Relaxed structures: Y2IrPdC

In Y2IrPdC, one Y atom in 12 was replaced by Er or Lu. All runs used one cell of 30 atoms, in which the atoms and the lattice relaxed.

Y2IrPdC (P4/mmm), relaxed in PBEsol:
{"group": "P4/mmm", "cell": {"a": 4.916, "c": 3.8}, "sites": [["C", "1b", 0, 0, 0.5], ["Ir", "1a", 0, 0, 0], ["Pd", "1c", 0.5, 0.5, 0], ["Y", "2e", 0, 0.5, 0.5]]}

Lu substituting for Y in Y2IrPdC (P4/mmm), 1 in 12, relaxed in r2SCAN:
{"group": "Fmmm", "cell": {"a": 9.912, "b": 9.954, "c": 22.841}, "sites": [["C", "8g", 0.2468, 0, 0.5], ["C", "16n", 0.25, 0, 0.1667], ["Ir", "8d", 0.25, 0, 0.25], ["Ir", "16n", 0.2467, 0, 0.4168], ["Lu", "4b", 0, 0, 0.5], ["Pd", "8c", 0, 0.25, 0.25], ["Pd", "16m", 0, 0.2407, 0.4195], ["Y", "4a", 0, 0, 0], ["Y", "8e", 0.25, 0.25, 0], ["Y", "8i", 0, 0, 0.1653], ["Y", "8i", 0, 0, 0.3326], ["Y", "16j", 0.25, 0.25, 0.1666]]}

Lu substituting for Y in Y2IrPdC (P4/mmm), 1 in 12, relaxed in PBEsol:
{"group": "Fmmm", "cell": {"a": 9.79, "b": 9.829, "c": 22.796}, "sites": [["C", "8g", 0.2469, 0, 0.5], ["C", "16n", 0.25, 0, 0.1667], ["Ir", "8d", 0.25, 0, 0.25], ["Ir", "16n", 0.2465, 0, 0.4167], ["Lu", "4b", 0, 0, 0.5], ["Pd", "8c", 0, 0.25, 0.25], ["Pd", "16m", 0, 0.2405, 0.4191], ["Y", "4a", 0, 0, 0], ["Y", "8e", 0.25, 0.25, 0], ["Y", "8i", 0, 0, 0.1651], ["Y", "8i", 0, 0, 0.3324], ["Y", "16j", 0.25, 0.25, 0.1666]]}
